Relaxed structures: AlSeCl7

In AlSeCl7, every Al atom was replaced by Sc or In. Each began in the structure of AlSeCl7, and the atoms and the lattice relaxed within its symmetry.

AlSeCl7 (P1), relaxed in r2SCAN+D3(BJ) (VASP):
18
Lattice="6.2647 0.0275 -0.0489 0.9449 8.0948 0.032 2.1767 0.4628 9.4024" pbc="T T T"
Se 4.173 4.944 0.032
Cl 5.1 7.724 0.418
Cl 5.905 4.206 1.076
Cl 0.955 0.624 1.775
Cl 2.859 5.342 2.591
Cl 3.843 2.034 3.189
Al 2.934 3.769 4.076
Cl 5.943 6.88 4.067
Se 6.049 0.622 4.46
Cl 7.139 3.356 4.49
Cl 2.571 7.827 5.25
Cl 3.946 4.492 5.774
Cl 5.139 1.039 6.361
Cl 7.133 5.456 7.435
Cl 2.257 2.115 7.979
Cl 3.965 6.88 8.495
Cl 5.213 3.59 9.229
Al 8.384 0.551 9.317

AlSeCl7 (P1), relaxed in rev-vdW-DF2 (VASP):
18
Lattice="6.2423 0.0317 -0.0479 0.9471 8.0766 0.0407 2.1705 0.4732 9.3778" pbc="T T T"
Se 4.147 4.963 0.049
Cl 5.05 7.707 0.455
Cl 5.915 4.21 1.106
Cl 0.957 0.639 1.794
Cl 2.844 5.351 2.574
Cl 3.852 2.011 3.149
Al 2.939 3.754 4.062
Cl 5.929 6.835 4.052
Se 6.037 0.64 4.434
Cl 7.102 3.34 4.474
Cl 2.618 7.814 5.248
Cl 3.954 4.48 5.771
Cl 5.105 1.045 6.37
Cl 7.118 5.492 7.393
Cl 2.232 2.139 7.956
Cl 3.956 6.862 8.483
Cl 5.174 3.581 9.197
Al 8.339 0.571 9.301

ScSeCl7 (P1), relaxed in rev-vdW-DF2 (VASP):
18
Lattice="6.3887 0.0436 -0.0643 0.9844 8.1995 0.103 2.1985 0.5592 9.5602" pbc="T T T"
Sc 6.31 0.098 -0.053
Se 4.219 5.068 0.041
Cl 5.015 7.787 0.472
Cl 6.002 4.346 1.136
Cl 0.968 0.813 1.995
Cl 2.884 5.529 2.514
Cl 4.05 1.924 3.203
Sc 2.99 3.818 4.154
Cl 6.187 6.959 4.174
Se 6.183 0.689 4.522
Cl 7.13 3.369 4.649
Cl 2.673 8.002 5.452
Cl 4.077 4.698 5.961
Cl 5.203 1.037 6.462
Cl 7.285 5.673 7.59
Cl 2.3 2.322 8.056
Cl 4.11 6.943 8.626
Cl 5.352 3.713 9.396

InSeCl7 (P1), relaxed in rev-vdW-DF2 (VASP):
18
Lattice="6.379 0.062 -0.0542 1.0065 8.2136 0.1043 2.2118 0.5659 9.5736" pbc="T T T"
Se 4.231 5.086 0.076
Cl 4.984 7.822 0.53
Cl 6.016 4.369 1.168
Cl 0.997 0.771 1.992
Cl 2.875 5.548 2.51
Cl 4.032 1.882 3.166
In 3.041 3.814 4.2
Cl 6.22 6.965 4.206
Se 6.186 0.689 4.53
Cl 7.103 3.392 4.624
Cl 2.708 8.017 5.469
Cl 4.148 4.732 6.039
Cl 5.192 1.07 6.461
Cl 7.299 5.731 7.627
Cl 2.35 2.419 7.997
Cl 4.108 6.923 8.637
Cl 5.387 3.734 9.42
In 8.477 0.724 9.481

ScSeCl7 (P1), held on the lattice of AlSeCl7, relaxed in r2SCAN+D3(BJ) (VASP):
18
Lattice="6.2648 0.0273 -0.0489 0.9447 8.0939 0.0325 2.1768 0.4631 9.4027" pbc="T T T"
Cl 4.868 7.696 0.405
Cl 5.889 4.274 1.077
Cl 0.984 0.835 1.955
Cl 2.798 5.446 2.452
Cl 3.984 1.843 3.135
Cl 6.055 6.8 4.036
Sc 2.931 3.733 4.075
Se 6.074 0.593 4.481
Cl 6.963 3.29 4.607
Cl 2.614 7.826 5.315
Cl 4.023 4.61 5.873
Cl 5.093 0.923 6.381
Cl 7.164 5.482 7.416
Cl 2.28 2.245 7.859
Cl 4.018 6.763 8.415
Cl 5.27 3.541 9.202
Sc 8.362 0.582 9.347
Se 6.314 5.427 9.39

ScSeCl7 (P1), held on the lattice of AlSeCl7, relaxed in rev-vdW-DF2 (VASP):
18
Lattice="6.2423 0.0316 -0.0479 0.947 8.0766 0.0407 2.1706 0.4732 9.3778" pbc="T T T"
Se 4.112 4.981 0.005
Cl 4.829 7.68 0.43
Cl 5.901 4.277 1.109
Cl 0.982 0.842 1.955
Cl 2.799 5.468 2.447
Cl 3.981 1.838 3.108
Cl 6.034 6.764 4.018
Sc 2.933 3.733 4.053
Se 6.062 0.615 4.456
Cl 6.939 3.282 4.591
Cl 2.661 7.814 5.305
Cl 4.016 4.58 5.866
Cl 5.065 0.94 6.391
Cl 7.152 5.506 7.375
Cl 2.242 2.25 7.849
Cl 4.011 6.748 8.396
Cl 5.23 3.529 9.186
Sc 8.319 0.587 9.328
